Computed properties of Sn4P4IBr3 (P1)

This crystal was modelled from SnPI (Cm; itself made from SnS2 by substitution) by replacing 75% of the I by Br in an ordered pattern.

We optimised the atoms and lattice with plane-wave PBEsol in our DFT code. We then ran the hybrid PBE0@PBE (GPAW) on the result.

Computing times, on virtual CPUs of a shared Intel Xeon (Granite Rapids) server
Method | k-points | One run
PBEsol (our DFT code) | 4×4×4 | 4.4 min on 1 CPU
PBE0@PBE (GPAW) | 3×3×2 | not given
One run is the wall time to compute the 12-atom cell from scratch, at fixed geometry with those k-points, plus any analysis of its bands, orbitals and charges, which differs between methods.

Spin-orbit coupling is left out of the properties listed below, though the crystal holds I. The formation energy's elemental references include the Br2 molecule, the I2 molecule and orthorhombic P.

Property | Method and value
Band gap (eV) | PBEsol gives 0.35, PBE0@PBE gives 1.56
Formation energy (eV/atom) | PBEsol gives −0.167
Volume per atom (Å³) | PBEsol gives 28.22
Harmonic-mean electron mass (m_e) | PBEsol gives 0.326

In PBEsol the gap is direct; the valence edge is mainly P p. The machine-learned potential PET-MAD-S 1.6 has no result, as it relaxes the crystal to another structure.

The crystal is triclinic, P1 (No. 1), with a = 7.516 Å, b = 7.561 Å, c = 7.891 Å, α = 61.9°, β = 84.1°, γ = 60.3°. Its sites are P (0.413, 0.187, 0.199), (0.876, 0.773, 0.090), (0.838, 0.294, 0.567), (0.867, 0.273, 0.076); Sn (0.057, 0.326, 0.288), (0.636, 0.263, 0.344), (0.666, 0.719, 0.900), (0.642, 0.745, 0.355); Br (0.903, 0.757, 0.596), (0.400, 0.710, 0.697), (0.334, 0.740, 0.177); I (0.368, 0.214, 0.710).